Orthorhombic Cr2CN from first principles

This crystal was modelled from Mo2CN (Pmm2) by replacing Mo by Cr.

How was it computed?
The geometry is from PBE (420 eV cutoff) under symmetry constraints. Values from the machine-learned potential PET-OMat-S and r2SCAN follow a separate relaxation.

Computing times, on virtual CPUs of a shared Intel Xeon (Granite Rapids) server
Method | k-points | One run
PBE | 13×13×8 | 36 s on 1 CPU
r2SCAN | 13×13×8 | 71 s on 1 CPU
PET-OMat-S | n/a | under 1 s on 1 CPU
One run is the wall time to compute the 4-atom cell from scratch, at fixed geometry with those k-points, plus any analysis of its bands, orbitals and charges, which differs between methods.

The density of states is a broadened average over interpolated bands, and can be 20% or more from the value at the Fermi level itself. The properties listed below are for a state with no moment on Cr. The formation energy's elemental references include diamond-cubic C. The Fermi velocity is from interpolated bands, which at times puts it 10 to 20% too low.

What does the calculation predict?
Property | Method and value
Formation energy (eV/atom) | PBE gives −0.351, PET-OMat-S gives −0.406, r2SCAN gives −0.289
Volume per atom (Å³) | PBE gives 8.14, PET-OMat-S gives 8.09, r2SCAN gives 8.02
Bulk modulus (GPa) | PBE gives 352, PET-OMat-S gives 392
Density of states at E_F (states/eV per atom) | PBE gives 0.57, r2SCAN gives 0.54
Shear modulus (GPa) | PBE gives 265, PET-OMat-S gives 302
Debye temperature from elasticity (K) | PBE gives 1033, PET-OMat-S gives 1102
Highest phonon at Γ (cm⁻¹) | PBE gives 713, PET-OMat-S gives 764
Mean Fermi velocity (10⁵ m/s) | PBE gives 2.8, r2SCAN gives 3.0

It has no band gap in PBE, and the states at the Fermi level are mainly Cr d.

What is known of its stability?
At 0 K, PBE finds no imaginary vibration at the zone centre.

Where are the atoms?
The crystal is orthorhombic (Pmm2). Its primitive cell in fractional coordinates:
a, b, c = 2.59, 2.694, 4.666 Å; α, β, γ = 90°, 90°, 90°
C 0 0 0.9994
N 0 0.5 0.5002
Cr 0.5 0.5 0.1687
Cr 0.5 0 0.6649